Relaxed structures: CoNiSi4

In CoNiSi4, one Si atom in 16 (10-fold site) was replaced by Al, As or In. All runs used one cell of 24 atoms, in which the atoms and the lattice relaxed.

Al substituting for Si (10-fold site) in CoNiSi4 (R-3m), 1 in 16, relaxed in PBE (VASP):
{"group": "R3m", "cell": {"a": 7.632, "c": 18.707}, "sites": [["Al", "3a", 0, 0, 0.8736], ["Co", "3a", 0, 0, 0.5001], ["Co", "9b", 0.1702, 0.3404, 0.8325], ["Ni", "3a", 0, 0, 0.0022], ["Ni", "9b", 0.0001, 0.5, 0.0001], ["Si", "3a", 0, 0, 0.1267], ["Si", "3a", 0, 0, 0.377], ["Si", "3a", 0, 0, 0.623], ["Si", "9b", 0.0005, 0.5002, 0.6228], ["Si", "9b", 0.1667, 0.3334, 0.2064], ["Si", "9b", 0.1667, 0.3335, 0.7102], ["Si", "9b", 0.167, 0.334, 0.4605]]}

As substituting for Si (10-fold site) in CoNiSi4 (R-3m), 1 in 16, relaxed in PBE (VASP):
{"group": "R3m", "cell": {"a": 7.651, "c": 18.769}, "sites": [["As", "3a", 0, 0, 0.6264], ["Co", "3a", 0, 0, 0.9995], ["Co", "9b", 0.0031, 0.5016, 0.0005], ["Ni", "3a", 0, 0, 0.4985], ["Ni", "9b", 0.0013, 0.5007, 0.5001], ["Si", "3a", 0, 0, 0.1228], ["Si", "3a", 0, 0, 0.3729], ["Si", "3a", 0, 0, 0.8771], ["Si", "9b", 0.0004, 0.5002, 0.6269], ["Si", "9b", 0.0069, 0.5034, 0.8758], ["Si", "9b", 0.1668, 0.3336, 0.4564], ["Si", "9b", 0.1697, 0.3394, 0.7081]]}

In substituting for Si (10-fold site) in CoNiSi4 (R-3m), 1 in 16, relaxed in PBE (VASP):
{"group": "R3m", "cell": {"a": 7.703, "c": 18.865}, "sites": [["Co", "3a", 0, 0, 0.5002], ["Co", "9b", 0.1747, 0.3494, 0.8314], ["In", "3a", 0, 0, 0.8748], ["Ni", "3a", 0, 0, 0.0062], ["Ni", "9b", 0.1671, 0.3343, 0.3333], ["Si", "3a", 0, 0, 0.127], ["Si", "3a", 0, 0, 0.377], ["Si", "3a", 0, 0, 0.6228], ["Si", "9b", 0.0001, 0.5001, 0.3769], ["Si", "9b", 0.0057, 0.5028, 0.1254], ["Si", "9b", 0.1669, 0.3338, 0.2062], ["Si", "9b", 0.1703, 0.3405, 0.9575]]}
